Relaxed structures: In4Al2N3P3

Shear strain was applied to In4Al2N3P3 between [010] and [100]. The strain is the decrease of the right angle between them, in hundredths of a radian. Indices refer to the conventional cell of the ordered crystal (Cm). On the hexagonal axes of the simpler crystal in which Al and In aren't told apart, [010] is of the type <10-10> and [100] is of the type <11-20>. Only the atoms relaxed in the strained cells.

In4Al2N3P3 (Cm), relaxed in PBE (VASP):
{"group": "Cm", "cell": {"a": 6.475, "b": 11.217, "c": 6.218, "beta": 90.09}, "sites": [["Al", "2a", 0.1657, 0.5, 0.445], ["Al", "2a", 0.3493, 0, 0.0451], ["In", "4b", 0.1681, 0.1663, 0.4624], ["In", "4b", 0.3241, 0.3403, 0.0229], ["N", "2a", 0.3722, 0, 0.347], ["N", "4b", 0.3169, 0.3507, 0.3768], ["P", "2a", 0.138, 0.5, 0.8303], ["P", "4b", 0.1783, 0.1538, 0.8762]]}

In4Al2N3P3 (Cm), +2.25% shear strain between [010] and [100], relaxed in PBE (VASP):
12
Lattice="-5.6449 -3.3004 -0.0001 5.5721 -3.1742 -0.0001 0.0001 0.0094 6.2184" pbc="T T T"
P -1.764 -5.335 0.768
P 1.687 -5.302 0.771
P -0.004 -2.342 1.055
In 1.795 -5.357 3.346
In 3.709 -2.108 3.339
Al -0.027 -2.16 3.452
N -1.7 -1.197 3.876
N 1.648 -1.163 3.875
N -0.047 -4.058 4.061
Al -0.05 -4.204 5.938
In -1.811 -1.145 6.077
In 1.772 -1.113 6.076

In4Al2N3P3 (Cm), +4.5% shear strain between [010] and [100], relaxed in PBE (VASP):
12
Lattice="-5.6814 -3.3635 -0.0001 5.5357 -3.1111 -0.0001 0.0002 0.0094 6.2184" pbc="T T T"
P -1.802 -5.352 0.767
P 1.65 -5.285 0.772
P -0.008 -2.342 1.056
In 1.726 -5.334 3.348
In 3.671 -2.075 3.335
Al -0.054 -2.16 3.452
N -1.726 -1.214 3.877
N 1.62 -1.146 3.875
N -0.092 -4.054 4.062
Al -0.099 -4.203 5.937
In -1.829 -1.161 6.077
In 1.753 -1.096 6.074

In4Al2N3P3 (Cm), +6.75% shear strain between [010] and [100], relaxed in PBE (VASP):
12
Lattice="-5.7178 -3.4266 -0.0001 5.4993 -3.048 -0.0001 0.0003 0.0094 6.2184" pbc="T T T"
P -1.841 -5.368 0.765
P 1.61 -5.269 0.773
P -0.012 -2.342 1.058
In 3.63 -2.044 3.329
In 1.658 -5.312 3.351
Al -0.081 -2.16 3.454
N -1.752 -1.231 3.878
N 1.591 -1.127 3.875
N -0.136 -4.047 4.065
Al -0.146 -4.201 5.936
In -1.847 -1.177 6.077
In 1.734 -1.079 6.072
